Relaxed structures: Ga6PAs4Sb

One point defect at a time was put into Ga6PAs4Sb: P-on-As antisite (site 2 of 4); As vacancy (site 4 of 4); Ga interstitial. The perfect cell has 36 atoms. Its lattice was held, and the atoms relaxed.

A neutral P-on-As antisite (site 2 of 4) in Ga6PAs4Sb (Cm), 36-atom cell, relaxed in r2SCAN:
36
Lattice="-7.4954 -6.0388 0.0068 -7.4954 6.0388 0.0068 2.6434 0 -9.2519" pbc="T T T"
Ga -0.876 -2.013 -8.757
Ga -0.875 2.013 -8.755
Ga -8.37 0 -8.748
Ga -4.216 -4.025 -8.4
Ga -4.216 -0.001 -8.4
Ga -4.213 4.026 -8.412
Sb -4.514 -2.013 -6.831
Sb -12.005 -0.006 -6.819
Sb -4.51 2.019 -6.826
As -8.052 -4.019 -6.266
As -8.052 -0.007 -6.266
As -8.039 4.026 -6.277
Ga -6.807 -2.013 -5.597
Ga 0.682 0.004 -5.603
Ga -6.814 2.009 -5.596
Ga -2.65 -2.013 -5.047
Ga -10.156 -0.052 -5.003
Ga -2.661 2.065 -5.01
P -10.379 -2.013 -3.661
As -2.89 0.011 -3.672
As -10.385 2.002 -3.665
As -6.396 -2.013 -3.158
As -13.86 -0.009 -3.154
As -6.365 2.022 -3.161
Ga -5.021 4.026 -2.553
Ga -5.084 -4.024 -2.523
Ga -5.084 -0.002 -2.523
Ga -8.629 -2.013 -2.062
Ga -1.083 -0.005 -2.038
Ga -8.579 2.018 -2.031
As -8.796 -4.024 -0.658
As -8.796 -0.002 -0.658
As -8.795 4.026 -0.651
P -12.191 -2.013 -0.175
P -4.706 0 -0.166
P -12.201 2.013 -0.159

A neutral P-on-As antisite (site 2 of 4) in Ga6PAs4Sb (Cm), 36-atom cell, relaxed in PBEsol:
36
Lattice="-7.4771 -6.0252 0.0044 -7.4771 6.0252 0.0044 2.6339 0 -9.2352" pbc="T T T"
Ga -0.879 -2.008 -8.742
Ga -8.355 0 -8.735
Ga -0.877 2.008 -8.739
Ga -4.203 -4.016 -8.389
Ga -4.203 -0.001 -8.389
Ga -4.2 4.017 -8.402
Sb -4.505 -2.008 -6.822
Sb -11.978 -0.007 -6.812
Sb -4.5 2.015 -6.817
As -8.037 -4.009 -6.26
As -8.037 -0.007 -6.26
As -8.022 4.017 -6.271
Ga -6.793 -2.008 -5.59
Ga 0.677 0.005 -5.593
Ga -6.8 2.004 -5.588
Ga -2.647 -2.008 -5.039
Ga -10.137 -0.054 -4.996
Ga -2.659 2.063 -5
P -10.355 -2.008 -3.658
As -2.885 0.012 -3.667
As -10.362 1.997 -3.663
As -6.383 -2.008 -3.154
As -13.827 -0.01 -3.153
As -6.35 2.018 -3.158
Ga -5.007 4.017 -2.552
Ga -5.074 -4.015 -2.52
Ga -5.074 -0.002 -2.52
Ga -8.612 -2.008 -2.06
Ga -1.082 -0.005 -2.034
Ga -8.559 2.014 -2.029
As -8.775 -4.015 -0.656
As -8.775 -0.002 -0.656
As -8.775 4.017 -0.65
P -12.157 -2.008 -0.181
P -4.689 0 -0.169
P -12.167 2.008 -0.164

A neutral As vacancy (site 4 of 4) in Ga6PAs4Sb (Cm), 36-atom cell, relaxed in r2SCAN:
35
Lattice="-7.4954 -6.0388 0.0068 -7.4954 6.0388 0.0068 2.6434 0 -9.2519" pbc="T T T"
Ga -4.675 0 -9.197
Ga -0.915 -1.963 -8.772
Ga -0.915 1.963 -8.772
Ga -8.881 0 -8.489
Ga -4.276 -4.007 -8.312
Ga -4.276 4.007 -8.312
Sb -4.515 -1.8 -6.987
Sb -4.515 1.8 -6.987
Sb -11.972 0 -6.705
As -8.041 -4.025 -6.304
As -8.041 4.025 -6.304
As -8.033 0 -6.205
Ga -6.747 -2.047 -5.651
Ga -6.747 2.047 -5.651
Ga 0.659 0 -5.596
Ga -2.654 -2.03 -5.07
Ga -2.654 2.03 -5.07
Ga -10.12 0 -4.887
As -2.801 0 -3.711
As -10.244 -2.009 -3.513
As -10.244 2.009 -3.513
As -6.306 -2.017 -3.203
As -13.84 0 -3.158
As -6.306 2.017 -3.203
Ga -4.974 0 -2.602
Ga -5.023 -4.035 -2.55
Ga -5.023 4.035 -2.55
Ga -1.039 0 -2.039
Ga -8.371 -1.904 -1.773
Ga -8.371 1.904 -1.773
As -8.8 -4.057 -0.614
As -8.8 4.057 -0.614
P -12.256 -2.045 -0.158
P -4.821 0 -0.236
P -12.256 2.045 -0.158

A neutral As vacancy (site 4 of 4) in Ga6PAs4Sb (Cm), 36-atom cell, relaxed in PBEsol:
35
Lattice="-7.4771 -6.0252 0.0044 -7.4771 6.0252 0.0044 2.6339 0 -9.2352" pbc="T T T"
Ga -0.932 -1.958 -8.759
Ga -0.932 1.958 -8.759
Ga -8.904 0 -8.463
Ga -4.269 -3.98 -8.291
Ga -4.269 3.98 -8.291
Sb -4.49 -1.752 -6.984
Sb -4.49 1.752 -6.984
Sb -11.936 0 -6.695
As -8.017 -4.01 -6.302
As -8.017 4.01 -6.302
As -8.018 0 -6.192
Ga -6.721 -2.036 -5.651
Ga -6.721 2.036 -5.651
Ga 0.654 0 -5.59
Ga -2.642 -2.03 -5.057
Ga -2.642 2.03 -5.057
Ga -10.096 0 -4.869
As -2.782 0 -3.703
As -10.214 -2.009 -3.5
As -10.214 2.009 -3.5
As -6.291 -2.008 -3.202
As -13.8 0 -3.162
As -6.291 2.008 -3.202
Ga -4.954 0 -2.597
Ga -5.013 -4.022 -2.547
Ga -5.013 4.022 -2.547
Ga -1.024 0 -2.028
Ga -8.348 -1.896 -1.768
Ga -8.348 1.896 -1.768
As -8.784 -4.044 -0.607
As -8.784 4.044 -0.607
P -12.237 -2.048 -0.167
P -4.825 0 -0.231
P -12.237 2.048 -0.167
Ga -7.324 0 -0.005

A neutral Ga interstitial in Ga6PAs4Sb (Cm), 36-atom cell, relaxed in r2SCAN:
37
Lattice="-7.4954 -6.0388 0.0068 -7.4954 6.0388 0.0068 2.6434 0 -9.2519" pbc="T T T"
Ga -0.856 -2.013 -8.782
Ga -8.377 0.003 -8.759
Ga -0.882 2.01 -8.766
Ga -4.18 -3.942 -8.495
Ga -4.18 -0.084 -8.495
Ga -4.238 4.026 -8.367
Sb -12.023 0.106 -6.868
Sb -4.527 1.907 -6.875
Sb -4.506 -2.013 -6.83
As -8.09 -3.966 -6.296
As -8.09 -0.059 -6.296
As -8.034 4.026 -6.308
Ga -6.803 -2.013 -5.588
Ga 0.616 0.094 -5.617
Ga -6.879 1.919 -5.61
Ga -2.631 -2.013 -5.05
Ga -5.19 4.026 -5.116
Ga -10.163 0.017 -5.022
Ga -2.667 1.996 -5.029
As -2.867 -0.013 -3.669
As -10.363 2.026 -3.662
As -10.373 -2.013 -3.609
As -6.348 -2.013 -3.163
As -13.866 0.031 -3.132
As -6.37 1.982 -3.138
Ga -5.049 -4.012 -2.53
Ga -5.049 -0.014 -2.53
Ga -5.097 4.026 -2.394
Ga -8.517 -2.013 -2.011
Ga -1.08 0.001 -2.026
Ga -8.575 2.012 -2.019
As -8.803 -4.021 -0.657
As -8.803 -0.005 -0.657
As -8.778 4.026 -0.65
P -4.67 -0.011 -0.191
P -12.166 2.024 -0.184
P -12.207 -2.013 -0.079

A neutral Ga interstitial in Ga6PAs4Sb (Cm), 36-atom cell, relaxed in PBEsol:
37
Lattice="-7.4771 -6.0252 0.0044 -7.4771 6.0252 0.0044 2.6339 0 -9.2352" pbc="T T T"
Ga -0.852 -2.008 -8.769
Ga -8.365 0.002 -8.745
Ga -0.888 2.007 -8.75
Ga -4.166 -3.919 -8.497
Ga -4.166 -0.097 -8.497
Ga -4.231 4.017 -8.33
Sb -12.003 0.126 -6.862
Sb -4.526 1.882 -6.867
Sb -4.496 -2.008 -6.816
As -8.086 -3.949 -6.289
As -8.086 -0.068 -6.289
As -8.004 4.017 -6.303
Ga -6.791 -2.008 -5.579
Ga 0.605 0.103 -5.607
Ga -6.872 1.905 -5.603
Ga -5.172 4.017 -5.119
Ga -2.619 -2.008 -5.046
Ga -10.156 0.011 -5.012
Ga -2.679 1.997 -5.016
As -2.856 -0.015 -3.664
As -10.333 2.023 -3.659
As -10.356 -2.008 -3.595
As -6.33 -2.008 -3.16
As -13.826 0.026 -3.138
As -6.348 1.983 -3.142
Ga -5.034 -4.005 -2.531
Ga -5.034 -0.012 -2.531
Ga -5.088 4.017 -2.38
Ga -8.493 -2.008 -2.007
Ga -1.07 -0.002 -2.022
Ga -8.547 2.01 -2.018
As -8.786 -4.014 -0.658
As -8.786 -0.003 -0.658
As -8.748 4.017 -0.645
P -4.649 -0.012 -0.197
P -12.126 2.02 -0.192
P -12.181 -2.008 -0.07
